Relaxed structures: Nb2B3

Films of Nb2B3 with (001) faces were cut to different thicknesses. Each has the bulk's composition, and bare surfaces. The in-plane lattice was held at the bulk's, and all atoms relaxed.

The (001) surface of Nb2B3 (Cmcm), 4.7 Å film, relaxed in r2SCAN:
15
Lattice="9.8839 -0.0067 0 -0.5516 3.2625 0 0 0 16.1166" pbc="T T F"
B 7.397 1.251 6.548
B 9.164 1.549 6.522
Nb 5.479 2.604 6.542
Nb 1.324 0.224 6.558
B 2.85 2.16 6.575
Nb 3.954 0.669 8.058
B 6.429 1.087 8.058
B 0.163 1.706 8.058
B 1.92 2.003 8.058
Nb 7.984 3.028 8.058
B 2.85 2.16 9.542
Nb 1.324 0.224 9.558
B 7.397 1.251 9.569
B 9.164 1.549 9.594
Nb 5.479 2.604 9.574

The (001) surface of Nb2B3 (Cmcm), 4.7 Å film, relaxed in PBEsol:
15
Lattice="9.844 0 0 -0.5472 3.2364 0 0 0 16.1166" pbc="T T F"
B 9.128 1.543 6.529
Nb 1.322 0.223 6.568
B 7.367 1.246 6.555
B 2.846 2.146 6.581
Nb 5.448 2.586 6.553
Nb 3.94 0.666 8.058
B 6.401 1.082 8.058
B 0.165 1.692 8.058
B 1.916 1.988 8.058
Nb 7.955 3.01 8.058
Nb 1.322 0.223 9.548
B 2.846 2.146 9.536
B 7.367 1.246 9.562
B 9.128 1.543 9.588
Nb 5.448 2.586 9.563

The (001) surface of Nb2B3 (Cmcm), 6.2 Å film, relaxed in r2SCAN:
20
Lattice="9.8839 -0.0067 0 -0.5516 3.2625 0 0 0 17.675" pbc="T T F"
B 7.418 1.254 6.507
B 9.163 1.549 6.521
Nb 5.501 2.608 6.513
Nb 1.337 0.226 6.57
B 2.828 2.156 6.57
Nb 3.927 0.664 8.015
B 6.442 1.089 8.039
Nb 7.992 3.029 8.015
B 0.153 1.704 8.058
B 1.933 2.005 8.081
B 7.399 1.251 9.594
B 9.179 1.552 9.617
B 2.89 2.167 9.636
Nb 1.341 0.227 9.66
Nb 5.405 2.592 9.66
B 6.504 1.1 11.105
Nb 7.996 3.03 11.105
Nb 3.832 0.648 11.162
B 0.169 1.707 11.154
B 1.914 2.002 11.167

The (001) surface of Nb2B3 (Cmcm), 6.2 Å film, relaxed in PBEsol:
20
Lattice="9.844 0 0 -0.5472 3.2364 0 0 0 17.675" pbc="T T F"
B 7.386 1.249 6.519
B 9.128 1.543 6.528
Nb 5.471 2.589 6.521
Nb 1.334 0.226 6.584
B 2.827 2.142 6.582
Nb 3.913 0.662 8.026
B 6.413 1.084 8.036
Nb 7.964 3.011 8.02
B 0.156 1.691 8.06
B 1.93 1.991 8.084
B 7.367 1.246 9.591
B 9.141 1.546 9.615
B 2.884 2.152 9.639
Nb 5.384 2.575 9.648
Nb 1.333 0.225 9.655
B 6.47 1.094 11.093
B 0.168 1.693 11.147
Nb 7.963 3.011 11.091
Nb 3.826 0.647 11.153
B 1.91 1.987 11.156

The (001) surface of Nb2B3 (Cmcm), 7.8 Å film, relaxed in r2SCAN:
25
Lattice="9.8839 -0.0067 0 -0.5516 3.2625 0 0 0 19.2333" pbc="T T F"
B 7.418 1.254 6.521
B 9.157 1.548 6.535
Nb 5.495 2.607 6.526
Nb 1.326 0.224 6.573
B 2.823 2.155 6.558
Nb 3.924 0.664 7.988
B 6.432 1.088 8.041
Nb 7.992 3.029 8.022
B 0.162 1.705 8.056
B 1.938 2.006 8.069
Nb 1.331 0.225 9.617
B 7.389 1.249 9.617
B 9.177 1.552 9.617
B 2.882 2.165 9.617
Nb 5.428 2.596 9.617
Nb 3.924 0.664 11.245
B 6.432 1.088 11.192
B 0.162 1.705 11.177
B 1.938 2.006 11.164
Nb 7.992 3.029 11.212
Nb 1.326 0.224 12.66
B 7.418 1.254 12.712
B 9.157 1.548 12.698
B 2.823 2.155 12.676
Nb 5.495 2.607 12.707

The (001) surface of Nb2B3 (Cmcm), 7.8 Å film, relaxed in PBEsol:
25
Lattice="9.844 0 0 -0.5472 3.2364 0 0 0 19.2333" pbc="T T F"
B 7.386 1.249 6.535
B 9.122 1.542 6.546
Nb 5.463 2.588 6.54
Nb 1.324 0.224 6.586
B 2.821 2.141 6.569
Nb 3.911 0.661 8
B 6.402 1.082 8.044
Nb 7.963 3.011 8.032
B 0.164 1.692 8.06
B 1.934 1.991 8.074
Nb 1.326 0.224 9.617
B 7.356 1.244 9.617
B 9.139 1.545 9.617
B 2.879 2.151 9.617
Nb 5.406 2.578 9.617
Nb 3.911 0.661 11.233
B 6.402 1.082 11.19
B 0.164 1.692 11.173
B 1.934 1.991 11.16
Nb 7.963 3.011 11.201
Nb 1.324 0.224 12.648
B 7.386 1.249 12.698
B 9.122 1.542 12.687
B 2.821 2.141 12.664
Nb 5.463 2.588 12.693

The (001) surface of Nb2B3 (Cmcm), 9.3 Å film, relaxed in r2SCAN:
30
Lattice="9.8839 -0.0067 0 -0.5516 3.2625 0 0 0 20.7916" pbc="T T F"
B 7.432 1.257 6.515
B 9.165 1.55 6.537
Nb 5.506 2.609 6.521
Nb 1.334 0.226 6.593
B 2.826 2.156 6.564
Nb 3.928 0.664 7.991
B 6.439 1.089 8.033
Nb 8.003 3.031 8.012
B 0.166 1.706 8.064
B 1.945 2.007 8.078
Nb 1.335 0.226 9.634
B 7.388 1.249 9.604
B 9.173 1.551 9.616
B 2.889 2.166 9.616
Nb 5.435 2.597 9.597
Nb 3.897 0.659 11.194
B 6.443 1.089 11.176
B 0.16 1.705 11.176
B 1.944 2.007 11.188
Nb 7.997 3.03 11.158
B 7.387 1.249 12.714
B 9.166 1.55 12.727
Nb 1.329 0.225 12.78
B 2.893 2.167 12.759
Nb 5.405 2.592 12.801
B 6.506 1.1 14.227
Nb 7.998 3.03 14.199
Nb 3.827 0.647 14.27
B 0.167 1.706 14.254
B 1.901 1.999 14.277

The (001) surface of Nb2B3 (Cmcm), 9.3 Å film, relaxed in PBEsol:
30
Lattice="9.844 0 0 -0.5472 3.2364 0 0 0 20.7916" pbc="T T F"
B 7.4 1.251 6.531
B 9.13 1.544 6.55
Nb 5.475 2.59 6.535
Nb 1.331 0.225 6.608
B 2.824 2.142 6.579
Nb 3.914 0.662 8.006
B 6.41 1.084 8.036
Nb 7.974 3.013 8.025
B 0.169 1.693 8.071
B 1.941 1.993 8.086
Nb 1.33 0.225 9.637
B 7.356 1.244 9.606
B 9.135 1.545 9.618
B 2.885 2.152 9.621
Nb 5.412 2.579 9.599
Nb 3.885 0.657 11.192
B 6.411 1.084 11.171
B 0.161 1.692 11.173
B 1.941 1.993 11.185
Nb 7.966 3.011 11.155
B 7.356 1.244 12.706
B 9.128 1.543 12.72
Nb 1.323 0.224 12.767
B 2.887 2.153 12.755
Nb 5.383 2.575 12.785
B 6.473 1.094 14.212
B 0.167 1.693 14.242
Nb 7.966 3.011 14.184
Nb 3.822 0.646 14.256
B 1.897 1.985 14.26
